Computed properties of Ge2Sb2SeTe4 (Cm)

The starting structure is that of Ge2Sb2Te5 (Cm), with 1/5 of the Te replaced by Se in one ordered arrangement.

Structure relaxed by PBEsol in the program GPAW. Relaxed separately: the machine-learned potential MACE-MPA-0.

Computing times, on virtual CPUs of a shared server
Method | k-points | One run
PBEsol (GPAW) | 6×6×4 | 4.1 min on 4 CPUs
MACE-MPA-0 | n/a | under 1 s on 1 CPU
One run is the wall time to compute the 9-atom cell from scratch, at fixed geometry with those k-points, plus any analysis of its bands, orbitals and charges, which differs between methods.

A machine-learned potential finds that this structure, once disturbed, distorts and gains at least 13 meV per atom.

data_Ge2Sb2SeTe4
_symmetry_space_group_name_H-M 'Cm'
_symmetry_Int_Tables_number 8
_cell_length_a 13.147
_cell_length_b 5.937
_cell_length_c 9.347
_cell_angle_alpha 90
_cell_angle_beta 134.53
_cell_angle_gamma 90
loop_
_atom_site_label
_atom_site_fract_x
_atom_site_fract_y
_atom_site_fract_z
Ge1 0.5071 0 0.0175
Ge2 0.7287 0 0.6423
Se1 0.9856 0 0.9791
Sb1 0.8927 0 0.1984
Sb2 0.1052 0 0.8008
Te1 0.5874 0 0.7787
Te2 0.7864 0 0.3856
Te3 0.2024 0 0.5948
Te4 0.4046 0 0.2027

Sb has 1 Se at 2.99 to 3.03 and 5 Te at 2.91 to 3.13 Å.

Property | Method and value
Formation energy (eV/atom) | PBEsol gives −0.085, MACE-MPA-0 gives −0.108
Volume per atom (Å³) | PBEsol gives 28.89, MACE-MPA-0 gives 31.39

It has no band gap in PBEsol.

A sample of this composition has been made, with a cell that fits R-3m (Koch et al., 2017).

At 0 K, MACE-MPA-0 finds it unstable, with imaginary vibration at the zone centre (down to 112i cm⁻¹).